Sr3Fe2O5 (Immm)

The starting structure is Materials Project mp-19218.

VASP relaxed the atoms and the lattice in PBE+U, with PBE PAW potentials (O, Fe_pv, Sr_sv), a 520 eV cutoff, Gaussian smearing of 0.05 eV, U = 5.3 eV on Fe d and 4×4×4 k-points along the computed cell's own vectors. r2SCAN was run once at that geometry, with no U, from the same starting spins. The spins are collinear and spin–orbit coupling is left out, so no moment has an orbital part. An atom's moment is the part within a sphere round it, so the atoms' moments needn't add up to the cell's. In a test, such moments on V to Ni lay typically 0.2 to 0.4 μB from measured ordered moments. In a test, a search of spin orders like the one below ended with antiparallel spins for three in four known antiferromagnets, and with parallel ones for seven in eight ferromagnets.

Computing times, on virtual CPUs of a shared Intel Xeon server
Method | k-points | Work | Runs | Total CPU time
PBE+U (VASP) | 4×4×4 | 1 cell of 20 atoms, relaxed | 8 | 3 h
r2SCAN (VASP) | 4×4×4 | 1 cell of 20 atoms, fixed geometry | 1 | 46 min
A total includes any relaxation, mostly from another method's geometry, and further runs for band edges, spin states, other properties or references, whose cells and meshes can differ.

The PBE+U formation energy is against the pure elements, each relaxed by the same method but with no U on Fe. It includes the fitted corrections of Wang et al. (2021) that the Materials Project uses: −0.687 eV for each O and −2.256 eV for each Fe. In a test on known compounds, such values lay typically 0.05 eV per atom from measured enthalpies, and over 0.18 in one case of ten. It doesn't show whether the crystal is stable against other compounds.

Net spin moment of the 20-atom cell: PBE+U gives 0.00 μB, r2SCAN gives 0.00 μB
Formation energy: PBE+U gives −2.463 eV/atom
Volume: PBE+U gives 15.02 Å³ per atom

In PBE+U the state given has antiparallel spins that cancel, and a gap at the computed k-points. Its spins started with sizes of 5 μB on Fe. The cell was doubled to hold this order. The crystal was first relaxed from a start with parallel spins, and two other patterns of signs were then tried at that geometry. The lower lay 65 meV per atom of Fe below the first state, so it was relaxed in its turn and is the one given. The first had parallel spins, with a net moment of 16.00 μB for this cell. An order that wasn't tried may lie lower. The relaxation kept the symmetry of the atoms and their starting spins. Any distortions of under 0.02 Å were then averaged out.

The crystal is orthorhombic (Immm). Its 20-atom cell in extended XYZ format, in Å:
20
Lattice="3.5365 -4.0141 0 3.5365 4.0141 0 -1.7682 2.0071 10.5807" pbc="T T T"
O 0 0 4.081
O 1.768 -2.007 6.499
O 3.536 2.007 2.027
O 1.768 0 8.553
O 0 0 0
O 3.536 0 4.081
O 1.768 2.007 6.499
O 3.536 -2.007 2.027
O 1.768 4.014 8.553
O 3.536 0 0
Fe 0 0 2.042
Fe 1.768 -2.007 8.539
Fe 3.536 0 2.042
Fe 1.768 2.007 8.539
Sr 0 0 6.599
Sr 1.768 -2.007 3.981
Sr 1.768 -2.007 0
Sr 3.536 0 6.599
Sr 1.768 2.007 3.981
Sr 1.768 2.007 0

Spin moments in μB, in the same order of atoms:
PBE+U: 0.05 −0.05 0.00 0.00 0.00 −0.05 0.05 0.00 0.00 0.00 3.68 −3.68 −3.68 3.68 0.00 0.00 0.00 0.00 0.00 0.00
r2SCAN: 0.09 −0.09 0.00 0.00 0.00 −0.09 0.09 0.00 0.00 0.00 3.55 −3.55 −3.55 3.55 0.00 0.00 0.00 0.00 0.00 0.00

The measured lattice constant a is 3.51685 Å (Kageyama et al., 2008), while PBE+U gives 3.536 Å. The measured lattice constant b is 3.95405 Å (Kageyama et al., 2008), while PBE+U gives 4.014 Å. The measured lattice constant c is 20.9173 Å (Kageyama et al., 2008), while PBE+U gives 21.161 Å. The measured ordered moment of Fe is 2.76 μB at 1 K (Kageyama et al., 2008; it includes the orbital moment), while PBE+U gives 3.68 μB.